Relaxed structures: In3Ga5P2As6

In In3Ga5P2As6, one As atom in 18 (site 2 of 6) was replaced by Se or Bi. All runs used one cell of 48 atoms, in which the atoms and the lattice relaxed.

In3Ga5P2As6 (Cm), relaxed in r2SCAN (our DFT code):
{"group": "Cm", "cell": {"a": 7.069, "b": 4.082, "c": 26.933, "beta": 95.01}, "sites": [["As", "2a", 0.0924, 0, 0.2771], ["As", "2a", 0.0968, 0.5, 0.7902], ["As", "2a", 0.2233, 0, 0.6699], ["As", "2a", 0.3447, 0.5, 0.5342], ["As", "2a", 0.4659, 0, 0.3975], ["As", "2a", 0.4704, 0.5, 0.9111], ["Ga", "2a", 0.0009, 0, 0.0027], ["Ga", "2a", 0.1227, 0, 0.3681], ["Ga", "2a", 0.1272, 0.5, 0.8817], ["Ga", "2a", 0.2536, 0, 0.7608], ["Ga", "2a", 0.3724, 0, 0.1173], ["In", "2a", 0.2463, 0.5, 0.239], ["In", "2a", 0.3772, 0.5, 0.6317], ["In", "2a", 0.4986, 0, 0.4958], ["P", "2a", 0.2146, 0.5, 0.1438], ["P", "2a", 0.343, 0, 0.0291]]}

In3Ga5P2As6 (Cm), relaxed in PBEsol (our DFT code):
{"group": "Cm", "cell": {"a": 7.051, "b": 4.072, "c": 26.903, "beta": 94.99}, "sites": [["As", "2a", 0.0295, 0, 0.0885], ["As", "2a", 0.0342, 0.5, 0.6027], ["As", "2a", 0.1553, 0, 0.4659], ["As", "2a", 0.2767, 0.5, 0.33], ["As", "2a", 0.4031, 0, 0.2095], ["As", "2a", 0.4077, 0.5, 0.7231], ["Ga", "2a", 0.1275, 0.5, 0.8825], ["Ga", "2a", 0.2463, 0.5, 0.2388], ["Ga", "2a", 0.3726, 0, 0.1179], ["Ga", "2a", 0.3774, 0.5, 0.6322], ["Ga", "2a", 0.4989, 0.5, 0.9968], ["In", "2a", 0.0016, 0.5, 0.5048], ["In", "2a", 0.1229, 0, 0.3685], ["In", "2a", 0.2539, 0, 0.7616], ["P", "2a", 0.1569, 0.5, 0.9708], ["P", "2a", 0.2855, 0, 0.8564]]}

In3Ga5P2As6 (Cm), relaxed in BEEF-vdW (VASP):
{"group": "Cm", "cell": {"a": 7.196, "b": 4.158, "c": 27.447, "beta": 94.99}, "sites": [["As", "2a", 0.0921, 0, 0.2763], ["As", "2a", 0.0969, 0.5, 0.7908], ["As", "2a", 0.2233, 0, 0.6699], ["As", "2a", 0.3448, 0.5, 0.5339], ["As", "2a", 0.4659, 0, 0.397], ["As", "2a", 0.4707, 0.5, 0.912], ["Ga", "2a", 0.0013, 0, 0.0036], ["Ga", "2a", 0.1225, 0, 0.3672], ["Ga", "2a", 0.1274, 0.5, 0.8825], ["Ga", "2a", 0.2536, 0, 0.7613], ["Ga", "2a", 0.3725, 0, 0.1174], ["In", "2a", 0.2459, 0.5, 0.2381], ["In", "2a", 0.3769, 0.5, 0.6316], ["In", "2a", 0.4982, 0, 0.4952], ["P", "2a", 0.2146, 0.5, 0.1435], ["P", "2a", 0.3434, 0, 0.0297]]}

In3Ga5P2As6 (Cm), relaxed in r2SCAN+D3(BJ)-ATM (our DFT code):
{"group": "Cm", "cell": {"a": 7.04, "b": 4.065, "c": 26.84, "beta": 95.0}, "sites": [["As", "2a", 0.0924, 0, 0.2772], ["As", "2a", 0.0968, 0.5, 0.7903], ["As", "2a", 0.2233, 0, 0.67], ["As", "2a", 0.3448, 0.5, 0.5342], ["As", "2a", 0.4658, 0, 0.3975], ["As", "2a", 0.4704, 0.5, 0.9112], ["Ga", "2a", 0.0009, 0, 0.0027], ["Ga", "2a", 0.1227, 0, 0.3681], ["Ga", "2a", 0.1273, 0.5, 0.8817], ["Ga", "2a", 0.2536, 0, 0.7609], ["Ga", "2a", 0.3724, 0, 0.1173], ["In", "2a", 0.2463, 0.5, 0.2389], ["In", "2a", 0.3772, 0.5, 0.6317], ["In", "2a", 0.4986, 0, 0.4957], ["P", "2a", 0.2146, 0.5, 0.1437], ["P", "2a", 0.343, 0, 0.029]]}

In3Ga5P2As6 (started in Cm), relaxed in HSE06 (our DFT code):
{"group": "R3m", "cell": {"a": 4.089, "c": 80.599}, "sites": [["As", "3a", 0, 0, 0.0296], ["As", "3a", 0, 0, 0.1554], ["As", "3a", 0, 0, 0.4034], ["As", "3a", 0, 0, 0.5341], ["As", "3a", 0, 0, 0.7769], ["As", "3a", 0, 0, 0.9077], ["Ga", "3a", 0, 0, 0.3728], ["Ga", "3a", 0, 0, 0.6275], ["Ga", "3a", 0, 0, 0.7465], ["Ga", "3a", 0, 0, 0.8773], ["Ga", "3a", 0, 0, 0.9991], ["In", "3a", 0, 0, 0.1228], ["In", "3a", 0, 0, 0.2536], ["In", "3a", 0, 0, 0.5014], ["P", "3a", 0, 0, 0.2853], ["P", "3a", 0, 0, 0.6569]]}

In3Ga5P2As6 (started in Cm), relaxed in r2SCANh (our DFT code):
{"group": "R3m", "cell": {"a": 4.072, "c": 80.333}, "sites": [["As", "3a", 0, 0, 0.0924], ["As", "3a", 0, 0, 0.2232], ["As", "3a", 0, 0, 0.4659], ["As", "3a", 0, 0, 0.5967], ["As", "3a", 0, 0, 0.8447], ["As", "3a", 0, 0, 0.9704], ["Ga", "3a", 0, 0, 0.0009], ["Ga", "3a", 0, 0, 0.1227], ["Ga", "3a", 0, 0, 0.2536], ["Ga", "3a", 0, 0, 0.3725], ["Ga", "3a", 0, 0, 0.6272], ["In", "3a", 0, 0, 0.4986], ["In", "3a", 0, 0, 0.7464], ["In", "3a", 0, 0, 0.8772], ["P", "3a", 0, 0, 0.343], ["P", "3a", 0, 0, 0.7147]]}

In3Ga5P2As6 (Cm), relaxed in LDA (CP2K):
{"group": "Cm", "cell": {"a": 7.005, "b": 4.044, "c": 26.73, "beta": 95.0}, "sites": [["As", "2a", 0.0921, 0, 0.2769], ["As", "2a", 0.0969, 0.5, 0.7905], ["As", "2a", 0.2232, 0, 0.67], ["As", "2a", 0.3445, 0.5, 0.5341], ["As", "2a", 0.4661, 0, 0.3973], ["As", "2a", 0.4702, 0.5, 0.9115], ["Ga", "2a", 0.0012, 0, 0.0032], ["Ga", "2a", 0.123, 0, 0.3679], ["Ga", "2a", 0.127, 0.5, 0.8821], ["Ga", "2a", 0.2538, 0, 0.7612], ["Ga", "2a", 0.3728, 0, 0.1175], ["In", "2a", 0.246, 0.5, 0.2384], ["In", "2a", 0.3771, 0.5, 0.6315], ["In", "2a", 0.4982, 0, 0.4952], ["P", "2a", 0.2148, 0.5, 0.1436], ["P", "2a", 0.3433, 0, 0.0293]]}

Se substituting for As (site 2 of 6) in In3Ga5P2As6 (Cm), 1 in 18, relaxed in r2SCAN (our DFT code):
48
Lattice="-6.1538 -3.5497 -0.0011 -6.1566 3.5545 -0.0022 2.045 -1.1807 -26.7905" pbc="T T T"
As -10.262 -1.173 -24.426
As -6.162 -1.182 -24.425
As -2.064 -1.176 -24.426
Ga -4.11 -2.362 -23.674
Ga -6.166 1.192 -23.731
Ga -2.06 1.189 -23.674
As -4.107 -2.362 -21.205
Se -6.167 1.193 -21.166
As -2.058 1.187 -21.205
Ga -6.162 -3.444 -20.359
Ga -8.302 -0.042 -20.36
Ga -4.028 -0.042 -20.36
As -8.198 0.013 -17.939
As -4.12 0.011 -17.938
As -0.004 -0.013 -17.937
In -10.25 -1.17 -16.912
In -6.159 -1.194 -16.911
In -2.069 -1.173 -16.908
As -10.259 -1.179 -14.299
As -6.156 -1.182 -14.298
As -2.054 -1.182 -14.295
In -4.105 -2.365 -13.266
In -6.159 1.188 -13.271
In -2.055 1.186 -13.266
As -4.102 -2.366 -10.636
As -6.156 1.186 -10.636
As -2.053 1.184 -10.636
Ga -8.208 0.004 -9.852
Ga -4.105 0.002 -9.85
Ga -0.001 0 -9.85
As -8.207 0.004 -7.413
As -4.103 0.002 -7.411
As -0.001 0 -7.411
In -6.156 -1.181 -6.397
In -2.053 -1.182 -6.394
In -4.106 2.371 -6.397
P -6.155 -1.182 -3.842
P -2.052 -1.183 -3.839
P -4.104 2.37 -3.842
Ga -8.207 -2.364 -3.149
Ga -4.104 -2.366 -3.148
Ga -6.156 1.187 -3.149
P -4.102 -2.365 -0.772
P -6.157 1.187 -0.773
P -2.053 1.184 -0.772
Ga -8.209 0.007 -0.118
Ga -4.103 0.001 -0.118
Ga -0.004 0 -0.116

Se substituting for As (site 2 of 6) in In3Ga5P2As6 (Cm), 1 in 18, relaxed in PBEsol (our DFT code):
48
Lattice="-6.1366 -3.5391 -0.0016 -6.1399 3.5449 -0.0032 2.0362 -1.1756 -26.7131" pbc="T T T"
As -10.236 -1.167 -24.365
As -6.148 -1.177 -24.363
As -2.062 -1.17 -24.364
Ga -6.152 1.191 -23.664
Ga -4.102 -2.353 -23.614
Ga -2.058 1.188 -23.614
As -4.098 -2.354 -21.15
Se -6.154 1.192 -21.108
As -2.055 1.185 -21.15
Ga -6.147 -3.439 -20.302
Ga -8.277 -0.037 -20.303
Ga -4.027 -0.036 -20.303
As -8.174 0.017 -17.884
As -4.113 0.014 -17.881
As -0.006 -0.015 -17.88
In -10.221 -1.163 -16.858
In -6.144 -1.192 -16.857
In -2.068 -1.167 -16.854
As -10.232 -1.173 -14.255
As -6.141 -1.178 -14.253
As -2.05 -1.177 -14.25
In -4.095 -2.357 -13.222
In -6.144 1.186 -13.23
In -2.051 1.184 -13.222
As -4.092 -2.358 -10.601
As -6.14 1.184 -10.604
As -2.048 1.182 -10.601
Ga -8.186 0.005 -9.824
Ga -4.095 0.003 -9.822
Ga -0.002 0.001 -9.821
As -8.185 0.005 -7.387
As -4.093 0.002 -7.385
As -0.002 0 -7.384
In -6.14 -1.177 -6.372
In -2.048 -1.178 -6.368
In -4.095 2.365 -6.372
P -6.138 -1.178 -3.829
P -2.046 -1.179 -3.824
P -4.093 2.363 -3.829
Ga -8.184 -2.356 -3.148
Ga -4.093 -2.36 -3.146
Ga -6.139 1.184 -3.148
P -4.091 -2.359 -0.774
P -6.14 1.184 -0.775
P -2.047 1.181 -0.774
Ga -8.186 0.008 -0.129
Ga -4.091 0.001 -0.129
Ga -0.005 0 -0.126

Se substituting for As (site 2 of 6) in In3Ga5P2As6 (Cm), 1 in 18, relaxed in BEEF-vdW (VASP):
48
Lattice="-6.2718 -3.6194 -0.001 -6.2733 3.6219 -0.002 2.0847 -1.2036 -27.2513" pbc="T T T"
As -10.453 -1.196 -24.859
As -6.28 -1.211 -24.858
As -2.108 -1.196 -24.858
Ga -6.282 1.214 -24.175
Ga -4.189 -2.409 -24.096
Ga -2.099 1.212 -24.096
As -4.186 -2.409 -21.571
As -2.097 1.21 -21.571
Se -6.282 1.213 -21.535
Ga -6.278 -3.52 -20.694
Ga -8.452 -0.042 -20.695
Ga -4.109 -0.041 -20.695
As -8.352 0.013 -18.227
As -4.2 0.012 -18.225
As -0.004 -0.016 -18.225
In -10.443 -1.194 -17.188
In -6.276 -1.22 -17.187
In -2.109 -1.196 -17.185
As -10.454 -1.203 -14.53
As -6.274 -1.207 -14.529
As -2.094 -1.204 -14.528
In -4.183 -2.412 -13.482
In -6.275 1.209 -13.49
In -2.093 1.208 -13.482
As -4.182 -2.412 -10.805
As -6.273 1.208 -10.809
As -2.092 1.208 -10.805
Ga -8.364 0.003 -10.02
Ga -4.183 0.002 -10.019
Ga -0.001 0 -10.018
As -8.363 0.002 -7.53
As -4.182 0.001 -7.528
As 0 -0.001 -7.528
In -6.273 -1.206 -6.505
In -2.092 -1.206 -6.503
In -4.182 2.415 -6.505
P -6.272 -1.206 -3.916
P -2.091 -1.206 -3.913
P -4.182 2.415 -3.916
Ga -4.182 -2.413 -3.215
Ga -6.272 1.208 -3.217
Ga -2.091 1.208 -3.215
P -4.182 -2.412 -0.802
P -6.274 1.209 -0.803
P -2.092 1.207 -0.802
Ga -8.365 0.004 -0.143
Ga -4.182 0.001 -0.143
Ga -0.002 0 -0.141

Se substituting for As (site 2 of 6) in In3Ga5P2As6 (Cm), 1 in 18, relaxed in r2SCAN+D3(BJ)-ATM (our DFT code):
48
Lattice="-6.1295 -3.5359 -0.001 -6.1321 3.5404 -0.0021 2.0373 -1.1762 -26.6902" pbc="T T T"
As -10.221 -1.169 -24.334
As -6.138 -1.178 -24.333
As -2.056 -1.171 -24.334
Ga -4.094 -2.353 -23.587
Ga -6.141 1.187 -23.642
Ga -2.052 1.184 -23.587
As -4.091 -2.353 -21.128
Se -6.142 1.188 -21.089
As -2.05 1.182 -21.128
Ga -6.137 -3.432 -20.287
Ga -8.268 -0.042 -20.288
Ga -4.012 -0.042 -20.289
As -8.165 0.013 -17.876
As -4.104 0.011 -17.875
As -0.004 -0.014 -17.874
In -10.209 -1.166 -16.849
In -6.135 -1.19 -16.848
In -2.061 -1.168 -16.846
As -10.218 -1.174 -14.247
As -6.132 -1.177 -14.246
As -2.046 -1.177 -14.244
In -4.089 -2.356 -13.214
In -6.134 1.183 -13.219
In -2.047 1.181 -13.214
As -4.086 -2.357 -10.594
As -6.131 1.182 -10.595
As -2.044 1.18 -10.594
Ga -8.175 0.003 -9.815
Ga -4.088 0.002 -9.813
Ga -0.001 0 -9.813
As -8.175 0.004 -7.385
As -4.087 0.001 -7.383
As -0.001 0 -7.382
In -6.132 -1.177 -6.369
In -2.044 -1.178 -6.365
In -4.089 2.361 -6.369
P -6.13 -1.177 -3.823
P -2.044 -1.178 -3.82
P -4.088 2.36 -3.823
Ga -8.174 -2.355 -3.135
Ga -4.088 -2.357 -3.134
Ga -6.132 1.182 -3.135
P -4.086 -2.356 -0.767
P -6.133 1.183 -0.768
P -2.045 1.18 -0.767
Ga -8.176 0.007 -0.117
Ga -4.086 0.001 -0.117
Ga -0.004 0 -0.115

Se substituting for As (site 2 of 6) in In3Ga5P2As6 (Cm), 1 in 18, relaxed in HSE06 (our DFT code):
48
Lattice="-6.1631 -3.5584 0 -6.1631 3.5582 0 2.0543 -1.186 -26.8425" pbc="T T T"
As -10.267 -1.183 -24.469
As -6.163 -1.192 -24.469
As -2.06 -1.183 -24.469
Ga -6.163 1.186 -23.777
Ga -4.109 -2.372 -23.713
Ga -2.055 1.186 -23.713
As -4.109 -2.372 -21.235
Se -6.164 1.186 -21.202
As -2.055 1.186 -21.235
Ga -6.164 -3.467 -20.375
Ga -8.297 -0.045 -20.375
Ga -4.03 -0.045 -20.375
As -8.205 0.007 -17.945
As -4.122 0.007 -17.945
As 0 -0.015 -17.945
In -10.26 -1.179 -16.922
In -6.163 -1.2 -16.922
In -2.067 -1.179 -16.922
As -10.27 -1.185 -14.311
As -6.163 -1.188 -14.311
As -2.056 -1.185 -14.311
In -4.109 -2.372 -13.284
In -6.163 1.186 -13.29
In -2.054 1.186 -13.284
As -4.109 -2.372 -10.656
As -6.163 1.186 -10.659
As -2.054 1.186 -10.656
Ga -8.217 0 -9.88
Ga -4.109 0 -9.88
Ga 0 -0.001 -9.88
As -8.217 0 -7.429
As -4.108 0 -7.429
As 0 -0.001 -7.429
In -6.163 -1.187 -6.421
In -2.054 -1.186 -6.42
In -4.108 2.372 -6.421
P -6.163 -1.186 -3.867
P -2.054 -1.186 -3.865
P -4.109 2.372 -3.867
Ga -8.217 -2.372 -3.18
Ga -4.109 -2.373 -3.18
Ga -6.162 1.186 -3.18
P -8.218 -2.371 -0.791
P -4.11 -2.373 -0.791
P -6.162 1.185 -0.791
Ga -8.218 0.003 -0.119
Ga -4.106 -0.001 -0.119
Ga -0.003 -0.001 -0.119

Se substituting for As (site 2 of 6) in In3Ga5P2As6 (Cm), 1 in 18, relaxed in LDA (CP2K):
48
Lattice="-6.0955 -3.5157 -0.0016 -6.0986 3.521 -0.0031 2.0227 -1.1678 -26.5393" pbc="T T T"
As -10.168 -1.159 -24.207
As -6.108 -1.169 -24.205
As -2.049 -1.162 -24.206
Ga -4.076 -2.337 -23.459
Ga -6.112 1.184 -23.508
Ga -2.045 1.18 -23.459
As -4.071 -2.338 -21.012
Se -6.112 1.184 -20.971
As -2.042 1.177 -21.012
Ga -6.106 -3.419 -20.172
Ga -8.218 -0.036 -20.173
Ga -4.003 -0.034 -20.173
As -8.12 0.016 -17.767
As -4.085 0.014 -17.765
As -0.006 -0.015 -17.764
In -10.153 -1.156 -16.75
In -6.103 -1.184 -16.748
In -2.054 -1.159 -16.745
As -10.162 -1.166 -14.161
As -6.099 -1.17 -14.159
As -2.036 -1.169 -14.157
In -4.067 -2.341 -13.136
In -6.102 1.178 -13.144
In -2.037 1.176 -13.136
As -4.063 -2.343 -10.531
As -6.097 1.175 -10.535
As -2.033 1.173 -10.531
Ga -8.13 0.004 -9.76
Ga -4.066 0.002 -9.758
Ga 0 0 -9.757
As -8.13 0.005 -7.338
As -4.065 0.002 -7.336
As -0.001 0 -7.335
In -6.098 -1.17 -6.33
In -2.034 -1.171 -6.325
In -4.067 2.348 -6.33
P -6.096 -1.171 -3.803
P -2.032 -1.172 -3.798
P -4.065 2.347 -3.803
Ga -8.129 -2.341 -3.127
Ga -4.065 -2.344 -3.126
Ga -6.097 1.175 -3.127
P -4.065 -2.342 -0.77
P -6.1 1.177 -0.771
P -2.035 1.174 -0.77
Ga -8.133 0.009 -0.128
Ga -4.065 0.002 -0.127
Ga -0.006 0 -0.125

Bi substituting for As (site 2 of 6) in In3Ga5P2As6 (Cm), 1 in 18, relaxed in r2SCAN (our DFT code):
48
Lattice="-6.1532 -3.5519 -0.0007 -6.1538 3.5529 -0.0014 2.0465 -1.1816 -26.9511" pbc="T T T"
As -10.243 -1.171 -24.617
As -6.158 -1.201 -24.617
As -2.072 -1.172 -24.616
Ga -6.158 1.187 -23.931
Ga -4.106 -2.365 -23.785
Ga -2.056 1.187 -23.785
As -4.106 -2.366 -21.299
Bi -6.157 1.187 -21.271
As -2.055 1.186 -21.299
Ga -6.157 -3.379 -20.425
Ga -8.356 -0.083 -20.426
Ga -3.958 -0.083 -20.425
As -6.156 -3.528 -17.988
As -8.226 -0.009 -17.989
As -4.086 -0.009 -17.988
In -6.156 -1.172 -16.974
In -2.046 -1.187 -16.974
In -4.114 2.366 -16.974
As -6.156 -1.171 -14.354
As -2.044 -1.188 -14.354
As -4.114 2.364 -14.354
In -4.104 -2.366 -13.346
In -6.156 1.186 -13.317
In -2.054 1.185 -13.346
As -4.103 -2.367 -10.703
As -6.156 1.186 -10.685
As -2.053 1.185 -10.703
Ga -6.154 -3.547 -9.912
Ga -8.21 -0.001 -9.913
Ga -4.102 0 -9.912
As -6.153 -3.549 -7.47
As -8.207 -0.001 -7.471
As -4.104 0.001 -7.47
In -6.155 -1.182 -6.457
In -2.051 -1.184 -6.465
In -4.104 2.369 -6.457
P -6.154 -1.183 -3.902
P -2.051 -1.184 -3.911
P -4.103 2.369 -3.902
Ga -4.099 -2.365 -3.197
Ga -6.158 1.187 -3.197
Ga -2.052 1.18 -3.197
P -4.091 -2.362 -0.828
P -6.165 1.191 -0.828
P -2.051 1.171 -0.828
Ga -6.136 -3.542 -0.124
Ga -8.205 -0.02 -0.125
Ga -4.12 0.011 -0.124

Bi substituting for As (site 2 of 6) in In3Ga5P2As6 (Cm), 1 in 18, relaxed in PBEsol (our DFT code):
48
Lattice="-6.1359 -3.5439 0.0011 -6.1347 3.5419 0.0023 2.0524 -1.185 -26.9288" pbc="T T T"
As -10.201 -1.176 -24.605
As -6.129 -1.207 -24.606
As -2.056 -1.175 -24.608
Ga -6.128 1.176 -23.934
Ga -4.083 -2.367 -23.784
Ga -2.038 1.176 -23.784
As -4.084 -2.365 -21.294
Bi -6.129 1.177 -21.267
As -2.039 1.177 -21.294
Ga -6.129 -3.375 -20.409
Ga -8.323 -0.092 -20.408
Ga -3.934 -0.091 -20.408
As -6.132 -3.524 -17.969
As -8.196 -0.015 -17.968
As -4.067 -0.014 -17.969
In -6.13 -1.175 -16.941
In -2.031 -1.19 -16.943
In -4.093 2.353 -16.941
As -6.133 -1.172 -14.33
As -2.032 -1.189 -14.333
As -4.097 2.354 -14.33
In -4.086 -2.365 -13.311
In -6.131 1.178 -13.276
In -2.041 1.178 -13.311
As -4.088 -2.363 -10.683
As -6.134 1.179 -10.659
As -2.043 1.179 -10.683
Ga -6.132 -3.54 -9.897
Ga -8.182 -0.006 -9.896
Ga -4.085 -0.004 -9.897
As -6.132 -3.542 -7.457
As -8.18 -0.005 -7.455
As -4.089 -0.001 -7.457
In -6.133 -1.182 -6.435
In -2.042 -1.183 -6.447
In -4.088 2.359 -6.435
P -6.134 -1.182 -3.891
P -2.044 -1.182 -3.906
P -4.089 2.36 -3.891
Ga -4.085 -2.361 -3.199
Ga -6.138 1.182 -3.196
Ga -2.044 1.175 -3.199
P -4.083 -2.358 -0.833
P -6.142 1.184 -0.831
P -2.045 1.172 -0.833
Ga -6.121 -3.536 -0.142
Ga -8.18 -0.018 -0.14
Ga -4.104 0.008 -0.142

Bi substituting for As (site 2 of 6) in In3Ga5P2As6 (Cm), 1 in 18, relaxed in BEEF-vdW (VASP):
48
Lattice="-6.2698 -3.6193 -0.0003 -6.2703 3.6202 -0.0006 2.088 -1.2055 -27.4641" pbc="T T T"
As -10.436 -1.196 -25.114
As -6.272 -1.223 -25.114
As -2.108 -1.196 -25.113
Ga -6.273 1.209 -24.416
Ga -4.182 -2.412 -24.267
Ga -2.092 1.208 -24.267
As -4.18 -2.411 -21.719
Bi -6.272 1.208 -21.696
As -2.091 1.206 -21.719
Ga -6.27 -3.443 -20.817
Ga -8.513 -0.088 -20.817
Ga -4.029 -0.087 -20.817
As -6.271 -3.596 -18.323
As -8.381 -0.01 -18.323
As -4.163 -0.009 -18.323
In -6.271 -1.198 -17.282
In -2.084 -1.21 -17.283
In -4.188 2.41 -17.282
As -6.271 -1.194 -14.611
As -2.081 -1.211 -14.612
As -4.191 2.409 -14.611
In -4.18 -2.413 -13.577
In -2.09 1.206 -13.577
In -6.271 1.207 -13.547
As -4.18 -2.412 -10.888
As -6.271 1.208 -10.869
As -2.091 1.206 -10.888
Ga -6.269 -3.616 -10.076
Ga -8.363 -0.002 -10.076
Ga -4.179 -0.001 -10.076
As -6.269 -3.617 -7.589
As -8.361 -0.002 -7.59
As -4.181 0.001 -7.589
In -6.27 -1.206 -6.561
In -2.089 -1.207 -6.569
In -4.18 2.413 -6.561
P -6.27 -1.206 -3.971
P -2.09 -1.207 -3.981
P -4.18 2.413 -3.971
Ga -4.177 -2.41 -3.268
Ga -6.274 1.209 -3.268
Ga -2.091 1.203 -3.268
P -4.174 -2.407 -0.867
P -6.279 1.212 -0.867
P -2.092 1.199 -0.867
Ga -6.256 -3.609 -0.159
Ga -8.363 -0.017 -0.159
Ga -4.198 0.011 -0.159

Bi substituting for As (site 2 of 6) in In3Ga5P2As6 (Cm), 1 in 18, relaxed in r2SCAN+D3(BJ)-ATM (our DFT code):
48
Lattice="-6.1305 -3.5338 0.0001 -6.1354 3.5423 0.0002 2.0459 -1.1812 -26.8434" pbc="T T T"
As -10.202 -1.163 -24.522
As -6.131 -1.196 -24.522
As -2.059 -1.169 -24.523
Ga -6.134 1.184 -23.841
Ga -4.087 -2.356 -23.695
Ga -2.045 1.181 -23.695
As -4.086 -2.356 -21.219
Bi -6.133 1.183 -21.191
As -2.044 1.18 -21.219
Ga -6.13 -3.362 -20.345
Ga -8.326 -0.08 -20.345
Ga -3.94 -0.083 -20.345
As -6.13 -3.512 -17.916
As -8.196 -0.006 -17.916
As -4.069 -0.009 -17.916
In -6.132 -1.165 -16.902
In -2.034 -1.183 -16.902
In -4.099 2.356 -16.902
As -6.131 -1.164 -14.294
As -2.033 -1.184 -14.295
As -4.099 2.355 -14.294
In -4.087 -2.356 -13.287
In -6.134 1.184 -13.256
In -2.045 1.18 -13.287
As -4.085 -2.356 -10.653
As -2.044 1.179 -10.653
As -6.134 1.184 -10.632
Ga -6.13 -3.53 -9.866
Ga -8.181 0.003 -9.866
Ga -4.087 0.002 -9.866
As -6.128 -3.531 -7.438
As -8.178 0.002 -7.438
As -4.088 0.003 -7.438
In -6.132 -1.174 -6.426
In -2.043 -1.178 -6.436
In -4.091 2.361 -6.426
P -6.131 -1.175 -3.878
P -2.042 -1.179 -3.89
P -4.09 2.361 -3.878
Ga -4.084 -2.353 -3.185
Ga -6.138 1.186 -3.185
Ga -2.046 1.177 -3.185
P -4.079 -2.352 -0.826
P -6.14 1.187 -0.826
P -2.044 1.172 -0.826
Ga -6.117 -3.525 -0.129
Ga -8.178 -0.011 -0.129
Ga -4.104 0.012 -0.129

Bi substituting for As (site 2 of 6) in In3Ga5P2As6 (Cm), 1 in 18, relaxed in r2SCANh (our DFT code):
48
Lattice="-6.1387 -3.5417 -0.0006 -6.1408 3.5454 -0.0013 2.0428 -1.1794 -26.897" pbc="T T T"
As -10.219 -1.166 -24.57
As -6.143 -1.197 -24.569
As -2.066 -1.169 -24.568
Ga -6.144 1.185 -23.883
Ga -4.097 -2.359 -23.737
Ga -2.051 1.184 -23.737
As -4.095 -2.36 -21.256
As -2.05 1.183 -21.256
Bi -6.143 1.185 -21.232
Ga -6.142 -3.371 -20.381
Ga -8.336 -0.08 -20.382
Ga -3.95 -0.081 -20.381
As -6.141 -3.518 -17.945
As -8.208 -0.007 -17.946
As -4.076 -0.008 -17.945
In -6.142 -1.168 -16.937
In -2.041 -1.184 -16.937
In -4.105 2.361 -16.937
As -6.141 -1.167 -14.323
As -2.039 -1.185 -14.323
As -4.105 2.36 -14.323
In -4.095 -2.36 -13.32
In -6.143 1.185 -13.292
In -2.049 1.183 -13.32
As -4.093 -2.36 -10.685
As -6.142 1.184 -10.667
As -2.048 1.182 -10.685
Ga -6.14 -3.537 -9.89
Ga -8.191 0.001 -9.89
Ga -4.093 0.001 -9.89
As -6.138 -3.539 -7.452
As -8.189 0 -7.453
As -4.094 0.002 -7.452
In -2.047 -1.18 -6.453
In -6.141 -1.178 -6.445
In -4.096 2.364 -6.445
P -6.14 -1.179 -3.895
P -2.046 -1.181 -3.905
P -4.094 2.364 -3.895
Ga -4.09 -2.358 -3.195
Ga -6.144 1.186 -3.195
Ga -2.048 1.179 -3.195
P -4.087 -2.359 -0.831
P -6.144 1.185 -0.831
P -2.047 1.176 -0.831
Ga -6.126 -3.533 -0.125
Ga -8.187 -0.013 -0.126
Ga -4.107 0.009 -0.125

Bi substituting for As (site 2 of 6) in In3Ga5P2As6 (Cm), 1 in 18, relaxed in LDA (CP2K):
48
Lattice="-6.0958 -3.5201 -0.0005 -6.0952 3.5191 -0.001 2.0285 -1.1711 -26.7308" pbc="T T T"
As -10.143 -1.164 -24.429
As -6.096 -1.193 -24.428
As -2.05 -1.163 -24.428
Ga -6.096 1.173 -23.751
Ga -4.064 -2.346 -23.607
Ga -2.032 1.173 -23.607
As -4.064 -2.346 -21.136
Bi -6.096 1.173 -21.115
As -2.032 1.173 -21.136
Ga -6.096 -3.359 -20.267
Ga -8.267 -0.082 -20.267
Ga -3.923 -0.081 -20.266
As -6.097 -3.498 -17.842
As -8.147 -0.011 -17.843
As -4.047 -0.01 -17.842
In -6.096 -1.164 -16.823
In -2.024 -1.178 -16.824
In -4.072 2.341 -16.823
As -6.098 -1.161 -14.228
As -2.024 -1.178 -14.229
As -4.076 2.342 -14.228
In -4.065 -2.346 -13.216
In -6.097 1.174 -13.184
In -2.033 1.173 -13.216
As -4.067 -2.344 -10.604
As -6.1 1.175 -10.583
As -2.036 1.175 -10.604
Ga -6.099 -3.513 -9.823
Ga -8.135 -0.002 -9.824
Ga -4.065 0 -9.823
As -6.096 -3.516 -7.401
As -8.131 -0.002 -7.402
As -4.066 0.001 -7.401
In -6.097 -1.172 -6.389
In -2.032 -1.173 -6.398
In -4.066 2.346 -6.389
P -6.098 -1.172 -3.861
P -2.033 -1.172 -3.873
P -4.066 2.347 -3.861
Ga -4.062 -2.343 -3.18
Ga -6.101 1.176 -3.179
Ga -2.034 1.17 -3.18
P -4.056 -2.342 -0.83
P -6.104 1.178 -0.83
P -2.032 1.164 -0.83
Ga -6.081 -3.511 -0.142
Ga -8.128 -0.018 -0.142
Ga -4.079 0.008 -0.142
